Relaxed structures: Rh7Sn

In Rh7Sn, one Sn atom in 4 was replaced by In or Sb. All runs used one cell of 32 atoms, in which the atoms and the lattice relaxed.

Rh7Sn (Fm-3m), relaxed in r2SCAN+SOC:
{"group": "Fm-3m", "cell": {"a": 7.719}, "sites": [["Rh", "4a", 0, 0, 0], ["Rh", "24d", 0, 0.25, 0.25], ["Sn", "4b", 0, 0, 0.5]]}

Rh7Sn (Fm-3m), relaxed in HSE06:
{"group": "Fm-3m", "cell": {"a": 7.678}, "sites": [["Rh", "4a", 0, 0, 0], ["Rh", "24d", 0, 0.25, 0.25], ["Sn", "4b", 0, 0, 0.5]]}

Rh7Sn (Fm-3m), relaxed in HSE12s:
{"group": "Fm-3m", "cell": {"a": 7.655}, "sites": [["Rh", "4a", 0, 0, 0], ["Rh", "24d", 0, 0.25, 0.25], ["Sn", "4b", 0, 0, 0.5]]}

In substituting for Sn in Rh7Sn (Fm-3m), 1 in 4, relaxed in r2SCAN:
{"group": "Pm-3m", "cell": {"a": 7.716}, "sites": [["In", "1b", 0.5, 0.5, 0.5], ["Rh", "1a", 0, 0, 0], ["Rh", "3c", 0, 0.5, 0.5], ["Rh", "12i", 0, 0.2502, 0.2502], ["Rh", "12j", 0.2495, 0.2495, 0.5], ["Sn", "3d", 0, 0, 0.5]]}

In substituting for Sn in Rh7Sn (Fm-3m), 1 in 4, relaxed in PBEsol:
{"group": "Pm-3m", "cell": {"a": 7.677}, "sites": [["In", "1b", 0.5, 0.5, 0.5], ["Rh", "1a", 0, 0, 0], ["Rh", "3c", 0, 0.5, 0.5], ["Rh", "12i", 0, 0.2502, 0.2502], ["Rh", "12j", 0.2495, 0.2495, 0.5], ["Sn", "3d", 0, 0, 0.5]]}

In substituting for Sn in Rh7Sn (Fm-3m), 1 in 4, relaxed in r2SCAN+SOC:
{"group": "Pm-3m", "cell": {"a": 7.717}, "sites": [["In", "1b", 0.5, 0.5, 0.5], ["Rh", "1a", 0, 0, 0], ["Rh", "3c", 0, 0.5, 0.5], ["Rh", "12i", 0, 0.2501, 0.2501], ["Rh", "12j", 0.2495, 0.2495, 0.5], ["Sn", "3d", 0, 0, 0.5]]}

In substituting for Sn in Rh7Sn (Fm-3m), 1 in 4, relaxed in HSE06:
{"group": "Pm-3m", "cell": {"a": 7.676}, "sites": [["In", "1b", 0.5, 0.5, 0.5], ["Rh", "1a", 0, 0, 0], ["Rh", "3c", 0, 0.5, 0.5], ["Rh", "12i", 0, 0.2502, 0.2502], ["Rh", "12j", 0.2494, 0.2494, 0.5], ["Sn", "3d", 0, 0, 0.5]]}

In substituting for Sn in Rh7Sn (Fm-3m), 1 in 4, relaxed in HSE12s:
{"group": "Pm-3m", "cell": {"a": 7.653}, "sites": [["In", "1b", 0.5, 0.5, 0.5], ["Rh", "1a", 0, 0, 0], ["Rh", "3c", 0, 0.5, 0.5], ["Rh", "12i", 0, 0.2502, 0.2502], ["Rh", "12j", 0.2494, 0.2494, 0.5], ["Sn", "3d", 0, 0, 0.5]]}

Sb substituting for Sn in Rh7Sn (Fm-3m), 1 in 4, relaxed in r2SCAN:
{"group": "Pm-3m", "cell": {"a": 7.72}, "sites": [["Rh", "1a", 0, 0, 0], ["Rh", "3c", 0, 0.5, 0.5], ["Rh", "12i", 0, 0.2498, 0.2498], ["Rh", "12j", 0.2502, 0.2502, 0.5], ["Sb", "1b", 0.5, 0.5, 0.5], ["Sn", "3d", 0, 0, 0.5]]}

Sb substituting for Sn in Rh7Sn (Fm-3m), 1 in 4, relaxed in PBEsol:
{"group": "Pm-3m", "cell": {"a": 7.681}, "sites": [["Rh", "1a", 0, 0, 0], ["Rh", "3c", 0, 0.5, 0.5], ["Rh", "12i", 0, 0.2498, 0.2498], ["Rh", "12j", 0.2502, 0.2502, 0.5], ["Sb", "1b", 0.5, 0.5, 0.5], ["Sn", "3d", 0, 0, 0.5]]}

Sb substituting for Sn in Rh7Sn (Fm-3m), 1 in 4, relaxed in r2SCAN+SOC:
{"group": "Pm-3m", "cell": {"a": 7.721}, "sites": [["Rh", "1a", 0, 0, 0], ["Rh", "3c", 0, 0.5, 0.5], ["Rh", "12i", 0, 0.2498, 0.2498], ["Rh", "12j", 0.2502, 0.2502, 0.5], ["Sb", "1b", 0.5, 0.5, 0.5], ["Sn", "3d", 0, 0, 0.5]]}

Sb substituting for Sn in Rh7Sn (Fm-3m), 1 in 4, relaxed in HSE06:
{"group": "Pm-3m", "cell": {"a": 7.679}, "sites": [["Rh", "1a", 0, 0, 0], ["Rh", "3c", 0, 0.5, 0.5], ["Rh", "12i", 0, 0.2497, 0.2497], ["Rh", "12j", 0.2503, 0.2503, 0.5], ["Sb", "1b", 0.5, 0.5, 0.5], ["Sn", "3d", 0, 0, 0.5]]}

Sb substituting for Sn in Rh7Sn (Fm-3m), 1 in 4, relaxed in HSE12s:
{"group": "Pm-3m", "cell": {"a": 7.656}, "sites": [["Rh", "1a", 0, 0, 0], ["Rh", "3c", 0, 0.5, 0.5], ["Rh", "12i", 0, 0.2497, 0.2497], ["Rh", "12j", 0.2503, 0.2503, 0.5], ["Sb", "1b", 0.5, 0.5, 0.5], ["Sn", "3d", 0, 0, 0.5]]}
